Orthorhombic RuPtAgAl3 from first principles

This crystal was derived from RuPtCuAl3 (Amm2; itself made from RuAl2 by substitution) by replacing Cu by Ag.

How was it computed?
Structure relaxed by r2SCAN in our DFT code. Relaxed separately: the hybrid HSE06 (our DFT code).

Computing times, on virtual CPUs of a shared AMD EPYC server
Method | k-points | One run
r2SCAN (our DFT code) | 9×10×10 | 84 s on 1 CPU
r2SCAN+SOC (our DFT code) | 9×10×10 | 2.5 min on 6 CPUs
HSE06 (our DFT code) | 7×8×8 | 88 s on 4 CPUs
HISS+SOC (our DFT code) | 7×8×8 | 2.9 min on 16 CPUs
PBEsol+DMFT (w2dynamics) | 8×10×10 | not given
One run is the wall time to compute the 6-atom cell from scratch, at fixed geometry with those k-points, plus any analysis of its bands, orbitals and charges, which differs between methods. DMFT's k-points and times are for primitive cells, which can have fewer atoms, and one run covers its bands and all the iterations of its loop.

The plasma energy is the unscreened one, from the bands' slopes on the Fermi surface, which was sampled on a fine grid of its own, and not on the k-mesh. It is not the plasmon's energy, which is shifted by transitions between bands. Among metals that have been measured, Drude fits to optical data mostly come within 10% of such values for simple and noble metals. They are up to about 40% lower for transition metals and their compounds, and lower still for strongly correlated ones. The mean over directions is a root mean square. Spin-orbit coupling can matter with Pt: in tests on metals with 5d elements, it lowered the plasma energy by 5% typically and 17% at most. The resistivity is only the part that phonons cause in a perfect, ordered crystal, by the Boltzmann equation with harmonic phonons and no thermal expansion. In tests, half of 74 compounds measured 1.1 to 2 times r2SCAN's value, or 1.2 to 2.1 times PBEsol's, in part from their defects. A quarter measured more, carbides often several times as much, and a few about a third less than was computed. Spin-orbit coupling is left out, and can matter with Pt: in tests with Ta, W, Re, Ir and Pt, leaving it out put the resistivity 4 to 36% low. The mean over directions is the inverse of the mean conductivity, and is near a polycrystal's value. HSE06 tends to make a metal's bands too wide and its moments too large, so a GGA is often nearer to measurement.

Where are the atoms?
The crystal is orthorhombic (Amm2). Its primitive cell in extended XYZ format, in Å:
6
Lattice="4.0457 0 0 0 2.0627 5.3159 0 -2.0627 5.3159" pbc="T T T"
Al 0 0 7.026
Al 2.023 0 1.723
Al 2.023 0 9.089
Ag 2.023 0 5.299
Ru 0 0 0.215
Pt 0 0 3.228

What is known of its stability?
At 0 K, r2SCAN finds no imaginary vibration in a supercell of 288 atoms.

What does the calculation predict?
Formation energy (eV/atom): r2SCAN gives −0.470, HSE06 gives −0.537
Volume per atom (Å³): r2SCAN gives 14.79, HSE06 gives 14.79
Resistivity from phonons at 300 K (mean over directions), in μΩ cm: r2SCAN gives 39.5
Drude plasma energy (mean over directions), in eV: r2SCAN gives 4.46

It has no band gap in r2SCAN. It has none in HSE06 or HISS+SOC either. BLYP in the program VASP disagrees on the volume per atom, giving 16.04 Å³. Dynamical mean-field theory (PBEsol+DMFT in w2dynamics; U = 4.7 eV and J = 0.62 eV on Ru d) describes the paramagnet at 600 K. Such results depend on U and J. The paramagnet is a Fermi liquid. It has a mass enhancement of 1.1 and no large unscreened d moment.